HfTiCrSi2 (Cmmm)

HfTiCrSi2 was derived from Hf2CrSi2 (P4/mbm) by replacing 50% of the Hf by Ti in an ordered pattern.

The DFT code relaxed the cell in PBEsol, with the DFT code's soft PAW datasets, plane waves to 420 eV, Gaussian smearing of 0.1 eV. A copy was also relaxed with the hybrid HSE06, the machine-learned potential SevenNet-0 and r2SCAN.

Computing times, on virtual CPUs of a shared Intel Xeon server
Method | k-points | One run
PBEsol | 5×5×8 | 68 s on 1 CPU
r2SCAN | 5×5×8 | 92 s on 1 CPU
HSE06 | 5×5×8 | 2.7 min on 6 CPUs
SevenNet-0 | n/a | under 1 s on 1 CPU
One run is the wall time to compute the 10-atom cell from scratch, at fixed geometry with those k-points, plus any analysis of its bands, orbitals and charges, which differs between methods.

The properties listed below are for a state with no moment on Cr. HSE06 tends to make a metal's bands too wide and its moments too large, so a GGA is often nearer to measurement. The density of states is a broadened average over interpolated bands, and can be 20% or more from the value at the Fermi level itself.

Orthorhombic, Cmmm (No. 65), with a = 8.798 Å, b = 9.124 Å, c = 3.676 Å
Si 4h (0.139, 0, 1/2), 4j (0, 0.372, 1/2)
Cr 4f (1/4, 1/4, 1/2)
Ti 4g (0.331, 0, 0)
Hf 4i (0, 0.175, 0)

At 0 K, PBEsol finds no imaginary vibration at the zone centre, though r2SCAN finds it unstable against strain.

Property | Method and value
Formation energy (eV/atom) | PBEsol gives −0.671, HSE06 gives −0.481, SevenNet-0 gives −0.693, r2SCAN gives −0.595
Volume per atom (Å³) | PBEsol gives 14.76, HSE06 gives 14.92, SevenNet-0 gives 15.20, r2SCAN gives 14.99
Bulk modulus (GPa) | PBEsol gives 175, SevenNet-0 gives 166
Density of states within 0.4 eV of E_F (states/eV per atom) | PBEsol gives 0.59, HSE06 gives 0.30, r2SCAN gives 0.49
Shear modulus (GPa) | PBEsol gives 86, SevenNet-0 gives 61
Debye temperature from elasticity (K) | PBEsol gives 458, SevenNet-0 gives 388

It has no band gap in PBEsol, and the states at the Fermi level are mainly Cr d and Ti d. It has none in HSE06 either.